Orthorhombic Mg5Ag6Pb from first principles

Mg5Ag6Pb was modelled from Mg5Ag6In (Immm) by replacing In by Pb.

How was it computed?
Our DFT code relaxed the cell in r2SCAN, with our DFT code's soft PAW datasets, plane waves to 500 eV, Gaussian smearing of 0.1 eV. A copy was also relaxed with PBEsol (our DFT code) and the machine-learned potential PET-MAD-S 1.6.

Computing times, on virtual CPUs of a shared Intel Xeon server
Method | k-points | One run
r2SCAN (our DFT code) | 7×7×7 | 3.9 min on 1 CPU
PBEsol (our DFT code) | 7×7×7 | 2.2 min on 1 CPU
MS0 (VASP) | 7×7×7 | not given
r2SCAN+SOC (our DFT code) | 7×7×7 | 2.1 min on 4 CPUs
HSE06 (our DFT code) | 7×7×7 | 72 s on 16 CPUs
HISS (our DFT code) | 7×7×7 | 87 s on 16 CPUs
PET-MAD-S 1.6 | n/a | under 1 s on 1 CPU
One run is the wall time to compute the 12-atom cell from scratch, at fixed geometry with those k-points, plus any analysis of its bands, orbitals and charges, which differs between methods.

The density of states is a broadened average over interpolated bands, and can be 20% or more from the value at the Fermi level itself.

Where are the atoms?
The crystal is orthorhombic (Immm). Its primitive cell in POSCAR format:
Mg5Ag6Pb
1.0
-4.6839 0 0
0 6.8694 0
2.342 -3.4347 -7.0444
Mg Ag Pb
5 6 1
Direct
0 0 0
0.6613 0.6613 0.3226
0.3387 0.3387 0.6774
0.3297 0.8297 0.6593
0.6703 0.1703 0.3407
0.5 0.78 0
0.5 0.22 0
0.825 0.0587 0.6501
0.175 0.9413 0.3499
0.825 0.5913 0.6501
0.175 0.4087 0.3499
0 0.5 0

What does the calculation predict?
Property | r2SCAN | PBEsol | PET-MAD-S 1.6
Formation energy (eV/atom) | −0.145 | −0.183 | −0.160
Volume per atom (Å³) | 18.89 | 18.50 | 18.86
Bulk modulus (GPa) | 67 | 70 | 66
Density of states within 0.4 eV of E_F (states/eV per atom) | 0.25 | 0.27 | n/a
Shear modulus (GPa) | 24 | n/a | 20
Debye temperature from elasticity (K) | 230 | n/a | 211
Highest phonon at Γ (cm⁻¹) | n/a | 264 | 262

It has no band gap in r2SCAN. It has none in HSE06 or HISS either.

What is known of its stability?
At 0 K, PBEsol finds no imaginary vibration at the zone centre, though PET-MAD-S 1.6 finds a vibration that is very soft or unstable.